Relaxed structures: SiSeBr2

In SiSeBr2, every Br atom was replaced by Cl or I. Each began in the structure of SiSeBr2, and the atoms and the lattice relaxed within its symmetry.

SiSeBr2 (C2/m), unstable to distortion according to a learned potential, relaxed in rev-vdW-DF2 (VASP):
{"group": "C2/m", "cell": {"a": 14.864, "b": 3.289, "c": 9.579, "beta": 116.38}, "sites": [["Br", "4i", 0.0576, 0.5, 0.8693], ["Br", "4i", 0.0914, 0, 0.5602], ["Se", "4i", 0.1993, 0, 0.2569], ["Si", "4i", 0.1919, 0, 0.0167]]}

SiSeCl2 (C2/m), unstable to distortion according to a learned potential, relaxed in rev-vdW-DF2 (VASP):
{"group": "C2/m", "cell": {"a": 14.563, "b": 3.139, "c": 9.07, "beta": 116.78}, "sites": [["Cl", "4i", 0.0637, 0.5, 0.8739], ["Cl", "4i", 0.0799, 0, 0.5506], ["Se", "4i", 0.1987, 0, 0.2709], ["Si", "4i", 0.1896, 0, 0.017]]}

SiSeI2 (C2/m), held on the lattice of SiSeBr2, relaxed in rev-vdW-DF2 (VASP):
{"group": "C2/m", "cell": {"a": 14.873, "b": 3.289, "c": 9.581, "beta": 116.43}, "sites": [["I", "4i", 0.0448, 0.5, 0.8511], ["I", "4i", 0.1064, 0, 0.5599], ["Se", "4i", 0.1915, 0, 0.2493], ["Si", "4i", 0.1937, 0, 0.0154]]}
